Crystal record: In4Ta3NbO16 (C2)

In4Ta3NbO16 was derived from InTaO4 (P2/c) by rearranging the In and Ta atoms into a pattern of space group C2, then replacing 25% of the Ta by Nb in an ordered pattern.

r2SCAN: meta-GGA DFT (VASP), gave the structure
HSE06: hybrid DFT (VASP), at the r2SCAN geometry
PBEsol: plane-wave DFT (VASP), relaxed for itself

Computing times, on virtual CPUs of a shared Intel Xeon server
Method | k-points | One run
r2SCAN (VASP) | 4×4×4 | 4.2 min on 8 CPUs
PBEsol (VASP) | 4×4×4 | 3.2 min on 4 CPUs
mBJ (VASP) | 4×4×4 | 15 min on 8 CPUs
MN12-SX (VASP) | 2×2×2 | 7.8 min on 16 CPUs
HSE06 (VASP) | 2×2×2 | 8.6 min on 16 CPUs
One run is the wall time to compute the 24-atom cell from scratch, at fixed geometry with those k-points, plus any analysis of its bands, orbitals and charges, which differs between methods.

data_In4Ta3NbO16
_symmetry_space_group_name_H-M 'C2'
_symmetry_Int_Tables_number 5
_cell_length_a 9.679
_cell_length_b 11.581
_cell_length_c 7.08
_cell_angle_alpha 90
_cell_angle_beta 132.61
_cell_angle_gamma 90
loop_
_atom_site_label
_atom_site_fract_x
_atom_site_fract_y
_atom_site_fract_z
O1 0.3088 0.3202 0.3514
O2 0.204 0.314 0.6585
O3 0.0546 0.4341 0.8513
O4 0.4524 0.4276 0.1973
O5 0.4895 0.173 0.182
O6 0.0124 0.1801 0.8005
O7 0.2231 0.0633 0.6795
O8 0.2788 0.0771 0.3367
In1 0.2486 0.7842 0.002
In2 0 0.4605 0.5
Nb1 0 0.9677 0.5
Ta1 0 0.5362 0
In3 0 0.0356 0
Ta2 0.2515 0.2128 0.4907

Method | Band gap (eV) | Formation energy (eV/atom) | Volume per atom (Å³) | Harmonic-mean electron mass (m_e)
r2SCAN | 3.56 | −2.592 | 12.17 | n/a
HSE06 | 4.60 | n/a | n/a | n/a
PBEsol | 3.16 | −2.383 | 12.11 | 3.087

In r2SCAN the gap is direct in this ordered cell; the valence edge is mainly O p; the conduction edge is mainly Nb d and Ta d.

At 0 K, the machine-learned potential MACE-MPA-0 finds no imaginary vibration at the zone centre.